Relaxed structures: ZrSiC2

Films of ZrSiC2 with (11-20) faces were cut to different thicknesses. Each has the bulk's composition, and bare surfaces. Indices refer to the conventional cell of the ordered crystal (P3m1). The in-plane lattice was held at the bulk's, and all atoms relaxed.

The (11-20) surface of ZrSiC2 (P3m1), 5.0 Å film, relaxed in PBEsol (VASP):
24
Lattice="11.0568 0 0 0 5.744 0 0 0 16.3137" pbc="T T F"
Zr 8.561 0.967 6.302
Zr 0.851 3.227 6.37
C 8.103 4.581 6.471
C 5.615 0.718 6.581
C 10.612 1.597 6.551
C 2.802 2.454 6.764
Si 3.799 0.918 6.867
Si 6.364 4.785 6.863
Zr 0.774 0.653 8.157
Si 6.149 1.739 8.157
C 7.987 1.736 8.157
Si 3.527 3.597 8.157
C 5.487 3.584 8.157
Zr 9.145 3.633 8.157
C 0.282 4.258 8.157
C 3.084 5.488 8.157
Si 3.799 0.918 9.447
C 2.802 2.454 9.55
Si 6.364 4.785 9.45
C 5.615 0.718 9.733
C 10.612 1.597 9.763
C 8.103 4.581 9.842
Zr 0.851 3.227 9.943
Zr 8.561 0.967 10.012

The (11-20) surface of ZrSiC2 (P3m1), 6.6 Å film, relaxed in PBEsol (VASP):
32
Lattice="11.0568 0 0 0 5.744 0 0 0 17.9706" pbc="T T F"
C 8.004 4.421 6.487
Zr 9.198 0.485 6.643
Zr 1.02 3.778 6.598
C 5.399 0.544 6.826
C 10.753 2.2 6.793
Si 3.634 0.748 7.023
C 2.701 2.344 6.983
Si 6.323 4.693 6.999
Zr 9.123 3.381 8.031
C 10.715 5.076 7.967
C 8.05 1.417 8.091
Si 6.203 1.618 8.118
C 2.813 5.231 8.14
Zr 0.898 1.194 8.227
Si 3.589 3.44 8.195
C 5.514 3.467 8.178
Zr 0.898 4.066 9.743
Si 3.589 0.568 9.776
C 5.514 0.595 9.793
C 2.813 2.359 9.83
Zr 9.123 0.509 9.939
C 8.05 4.289 9.88
Si 6.203 4.49 9.852
C 10.715 2.204 10.004
Si 3.634 3.62 10.947
Si 6.323 1.821 10.972
C 2.701 5.216 10.988
C 5.399 3.416 11.145
C 10.753 5.072 11.178
Zr 9.198 3.357 11.327
Zr 1.02 0.906 11.372
C 8.004 1.549 11.483

The (11-20) surface of ZrSiC2 (P3m1), 8.3 Å film, relaxed in PBEsol (VASP):
40
Lattice="11.0568 0 0 0 5.744 0 0 0 19.6274" pbc="T T F"
C 8.003 4.434 6.496
Zr 9.188 0.485 6.624
Zr 1.03 3.794 6.605
C 10.758 2.23 6.711
C 5.372 0.503 6.907
C 2.694 2.359 6.972
Si 6.329 4.662 7.039
Si 3.605 0.751 7.09
C 8.042 1.421 8.068
Zr 9.157 3.355 8.098
C 10.689 5.127 8.08
Zr 0.892 1.249 8.19
Si 6.193 1.579 8.217
C 5.505 3.438 8.244
Si 3.571 3.397 8.28
C 2.811 5.24 8.3
Zr 9.103 0.477 9.814
Si 3.602 0.558 9.814
C 5.57 0.584 9.814
C 10.746 2.287 9.814
C 2.963 2.431 9.814
Zr 0.91 4.145 9.814
C 8.06 4.273 9.814
Si 6.213 4.414 9.814
Si 3.571 3.397 11.348
C 2.811 5.24 11.328
Zr 0.892 1.249 11.437
Si 6.193 1.579 11.411
C 5.505 3.438 11.384
Zr 9.157 3.355 11.529
C 10.689 5.127 11.547
C 8.042 1.421 11.56
Si 3.605 0.751 12.538
Si 6.329 4.662 12.589
C 5.372 0.503 12.721
C 2.694 2.359 12.655
C 10.758 2.23 12.916
Zr 9.188 0.485 13.003
Zr 1.03 3.794 13.022
C 8.003 4.434 13.131
